Relaxed structures: MoSiC2

In MoSiC2 at 6 GPa, every Si atom was replaced by Ti, V, Ge or Zr. Each began in the structure of MoSiC2, and the atoms and the lattice relaxed at 6 GPa within its symmetry.

MoTiC2 (P63mc), at 6 GPa, relaxed in PBE:
{"group": "P6_3mc", "cell": {"a": 3.533, "c": 8.504}, "sites": [["C", "2a", 0, 0, 0.4699], ["C", "2b", "1/3", "2/3", 0.2143], ["Mo", "2b", "1/3", "2/3", 0.4668], ["Ti", "2a", 0, 0, 0.2249]]}

MoVC2 (P63mc), at 6 GPa, relaxed in PBE:
{"group": "P6_3mc", "cell": {"a": 3.493, "c": 8.199}, "sites": [["C", "2a", 0, 0, 0.4713], ["C", "2b", "1/3", "2/3", 0.214], ["Mo", "2b", "1/3", "2/3", 0.4666], ["V", "2a", 0, 0, 0.2241]]}

MoGeC2 (P63mc), at 6 GPa, relaxed in PBE:
{"group": "P6_3mc", "cell": {"a": 3.171, "c": 11.308}, "sites": [["C", "2a", 0, 0, 0.0081], ["C", "2b", "1/3", "2/3", 0.2482], ["Ge", "2a", 0, 0, 0.188], ["Mo", "2b", "1/3", "2/3", 0.4316]]}

MoZrC2 (P63mc), at 6 GPa, relaxed in PBE:
{"group": "P6_3mc", "cell": {"a": 3.615, "c": 9.687}, "sites": [["C", "2a", 0, 0, 0.468], ["C", "2b", "1/3", "2/3", 0.2513], ["Mo", "2b", "1/3", "2/3", 0.4488], ["Zr", "2a", 0, 0, 0.2079]]}
